Relaxed structures: YWO4

Films of YWO4 with (010) faces were cut to different thicknesses. Each has the bulk's composition, and bare surfaces. Indices refer to the conventional cell of the ordered crystal (C2/c). The in-plane lattice was held at the bulk's, and all atoms relaxed.

The (010) surface of YWO4 (C2/c), 5.5 Å film, relaxed in r2SCAN (doubtful: the cell's symmetry or starting geometry may have kept it from a lower structure):
12
Lattice="5.3013 0.0128 0 -0.7388 4.9774 0 0 0 17.5167" pbc="T T F"
O 1.119 0.881 6.502
O 3.444 4.109 6.502
Y 2.281 2.495 7.434
W 0 0 7.643
O 3.916 1.233 8.311
O 0.646 3.757 8.311
O 1.016 1.268 9.206
O 3.547 3.722 9.206
W -0.369 2.489 9.874
Y 2.651 0.006 10.083
O 3.813 1.62 11.015
O 0.749 3.37 11.015

The (010) surface of YWO4 (C2/c), 5.5 Å film, relaxed in PBEsol (doubtful: the cell's symmetry or starting geometry may have kept it from a lower structure):
12
Lattice="5.2772 0.0005 0 -0.747 4.9655 0 0 0 17.5167" pbc="T T F"
O 1.109 0.891 6.515
O 3.421 4.075 6.515
Y 2.265 2.483 7.455
W 0 0 7.658
O 3.896 1.231 8.31
O 0.635 3.735 8.31
O 1.008 1.252 9.207
O 3.522 3.714 9.207
W -0.373 2.483 9.859
Y 2.639 0 10.062
O 3.795 1.592 11.001
O 0.736 3.374 11.001

The (010) surface of YWO4 (C2/c), 10.9 Å film, relaxed in r2SCAN:
24
Lattice="5.3013 0.0128 0 -0.7388 4.9774 0 0 0 22.9745" pbc="T T F"
O 1.031 0.956 6.36
O 3.531 4.034 6.36
Y 2.281 2.495 7.414
W 0 0 7.481
O 4.002 1.266 8.082
O 0.56 3.724 8.082
O 1.038 1.243 9.003
O 3.525 3.748 9.003
W -0.369 2.489 9.736
Y 2.651 0.006 10.267
O 4.466 1.204 10.98
O 0.097 3.787 10.98
O 1.815 1.197 11.994
O 2.748 3.793 11.994
Y 0 0 12.708
W 2.281 2.495 13.239
O 3.688 1.249 13.971
O 0.874 3.741 13.971
O 1.351 1.259 14.893
O 3.211 3.731 14.893
W 2.651 0.006 15.493
Y -0.369 2.489 15.56
O 3.682 0.963 16.614
O 0.88 4.027 16.614

The (010) surface of YWO4 (C2/c), 10.9 Å film, relaxed in PBEsol:
24
Lattice="5.2772 0.0005 0 -0.747 4.9655 0 0 0 22.9745" pbc="T T F"
O 1.03 0.958 6.42
O 3.5 4.008 6.42
Y 2.265 2.483 7.447
W 0 0 7.558
O 3.951 1.232 8.181
O 0.579 3.734 8.181
O 1.043 1.276 9.061
O 3.487 3.69 9.061
W -0.373 2.483 9.762
Y 2.639 0 10.262
O 4.402 1.205 11.013
O 0.128 3.761 11.013
O 1.764 1.205 11.961
O 2.766 3.761 11.961
Y 0 0 12.712
W 2.265 2.483 13.212
O 3.682 1.276 13.913
O 0.849 3.69 13.913
O 1.313 1.232 14.794
O 3.217 3.734 14.794
W 2.639 0 15.417
Y -0.373 2.483 15.528
O 3.669 0.958 16.554
O 0.862 4.008 16.554

The (010) surface of YWO4 (C2/c), 16.4 Å film, relaxed in r2SCAN:
36
Lattice="5.3013 0.0128 0 -0.7388 4.9774 0 0 0 28.4323" pbc="T T F"
O 1.031 0.956 6.353
O 3.532 4.035 6.353
Y 2.281 2.495 7.404
W 0 0 7.476
O 3.994 1.259 8.082
O 0.569 3.731 8.082
O 1.028 1.241 8.989
O 3.535 3.75 8.989
W -0.369 2.489 9.743
Y 2.651 0.006 10.232
O 4.465 1.193 10.974
O 0.098 3.798 10.974
O 1.799 1.243 11.947
O 2.763 3.747 11.947
Y 0 0 12.736
W 2.281 2.495 13.215
O 3.739 1.384 13.904
O 0.823 3.607 13.904
O 1.193 1.118 14.529
O 3.37 3.872 14.529
W 2.651 0.006 15.218
Y -0.369 2.489 15.696
O 3.133 1.258 16.486
O 1.43 3.732 16.486
O 0.467 1.309 17.458
O 4.095 3.681 17.458
Y 2.281 2.495 18.2
W 0 0 18.689
O 3.904 1.261 19.443
O 0.659 3.729 19.443
O 0.938 1.242 20.351
O 3.624 3.748 20.351
Y 2.651 0.006 21.028
W -0.369 2.489 20.956
O 3.901 1.546 22.08
O 0.661 3.444 22.08

The (010) surface of YWO4 (C2/c), 16.4 Å film, relaxed in PBEsol:
36
Lattice="5.2772 0.0005 0 -0.747 4.9655 0 0 0 28.4323" pbc="T T F"
O 1.032 0.955 6.417
O 3.498 4.011 6.417
Y 2.265 2.483 7.447
W 0 0 7.553
O 3.955 1.238 8.175
O 0.576 3.728 8.175
O 1.035 1.267 9.054
O 3.496 3.699 9.054
W -0.373 2.483 9.773
Y 2.639 0 10.258
O 4.416 1.191 11.007
O 0.114 3.775 11.007
O 1.78 1.234 11.953
O 2.75 3.732 11.953
Y 0 0 12.748
W 2.265 2.483 13.235
O 3.728 1.364 13.907
O 0.802 3.602 13.907
O 1.175 1.12 14.525
O 3.355 3.846 14.525
W 2.639 0 15.197
Y -0.373 2.483 15.684
O 3.123 1.249 16.479
O 1.407 3.717 16.479
O 0.488 1.293 17.425
O 4.043 3.673 17.425
Y 2.265 2.483 18.174
W 0 0 18.659
O 3.869 1.216 19.378
O 0.661 3.75 19.378
O 0.949 1.245 20.258
O 3.581 3.721 20.258
W -0.373 2.483 20.879
Y 2.639 0 20.985
O 3.871 1.528 22.015
O 0.659 3.438 22.015
